Crystal record: Hf2VS6 (P-3m1)

This crystal was modelled from Hf2TiS6 (P-3m1; itself made from HfS2 by substitution) by replacing Ti by V.

How was it computed?
We optimised the atoms and lattice with plane-wave PBE+D3(BJ) in VASP, keeping the symmetry.

Computing times, on virtual CPUs of a shared server
Method | k-points | One run
PBE+D3(BJ) (VASP) | 11×11×2 | 7.1 min on 6 CPUs
One run is the wall time to compute the 9-atom cell from scratch, at fixed geometry with those k-points, plus any analysis of its bands, orbitals and charges, which differs between methods.

A machine-learned potential finds that this structure, once disturbed, distorts and gains at least 8 meV per atom. The formation energy's elemental references include the S8 molecule. The spins were started parallel, and another order may lie lower.

Where are the atoms?
The crystal is trigonal (P-3m1). Its primitive cell in JSON:
{"lattice_angstrom": [[1.7468, -3.0255, 0.0], [1.7468, 3.0255, 0.0], [0.0, 0.0, 16.8935]], "species": ["S", "S", "S", "S", "S", "S", "V", "Hf", "Hf"], "fractional": [[0.3333, 0.6667, 0.2394], [0.6667, 0.3333, 0.0783], [0.3333, 0.6667, 0.5829], [0.6667, 0.3333, 0.4171], [0.3333, 0.6667, 0.9217], [0.6667, 0.3333, 0.7606], [0.0, 0.0, 0.0], [0.0, 0.0, 0.3282], [0.0, 0.0, 0.6718]]}

Hf has 6 S at 2.51 Å; V has 6 S at 2.41 Å.

What does the calculation predict?
Property | PBE+D3(BJ)
Formation energy (eV/atom) | −1.392
Spin moment per atom (μB) | 0.11
Volume per atom (Å³) | 19.84

It has no band gap in PBE+D3(BJ).